Sc2Te4O11 (P1)

This crystal was built from Ga2Te4O11 (P1) by replacing Ga by Sc.

The geometry is from LDA (VASP, 520 eV cutoff). Single-point runs followed with the hybrid HSE06 (VASP). Values from the machine-learned potential SevenNet-0 follow a separate relaxation.

Computing times, on virtual CPUs of a shared server
Method | k-points | One run
LDA (VASP) | 5×4×3 | 5.3 min on 2 CPUs
SCAN (VASP) | 5×4×3 | 18 min on 2 CPUs
HSE06 (VASP) | 3×2×2 | 5.7 min on 8 CPUs
SevenNet-0 | n/a | under 1 s on 1 CPU
One run is the wall time to compute the 17-atom cell from scratch, at fixed geometry with those k-points, plus any analysis of its bands, orbitals and charges, which differs between methods.

Spin-orbit coupling is left out of the properties listed below, though the crystal holds Te.

The crystal is triclinic (P1). Its primitive cell in POSCAR format:
Sc2Te4O11
1.0
0.077 5.1959 0.0039
2.0978 2.2192 5.8851
7.718 0.1094 0.131
O Sc Te
11 2 4
Direct
0.5343 0.173 0.9354
0.003 0.4681 0.8111
0.1277 0.0105 0.835
0.5059 0.5765 0.5982
0.0053 0.1254 0.1953
0.0168 0.3447 0.4147
0.5633 0.2728 0.3889
0.6254 0.9117 0.6889
0.7251 0.8687 0.3202
0.8178 0.6395 0.0824
0.2584 0.6659 0.1992
0.6159 0.5934 0.3437
0.9079 0.9426 0.0534
0.6152 0.612 0.8172
0.3013 0.2265 0.7273
0.8859 0.01 0.4438
0.1875 0.394 0.1854

Sc has 6 O at 2.01 to 2.22 Å.

Property | Method and value
Band gap (eV) | LDA gives 2.96, HSE06 gives 4.30
Formation energy (eV/atom) | LDA gives −2.142, SevenNet-0 gives −1.845
Volume per atom (Å³) | LDA gives 13.79, SevenNet-0 gives 15.77
Bulk modulus (GPa) | SevenNet-0 gives 29
Harmonic-mean hole mass (m_e) | LDA gives 3.66

In LDA the gap is indirect; the valence edge is mainly O p.

At 0 K, SevenNet-0 finds no imaginary vibration in a supercell of 68 atoms.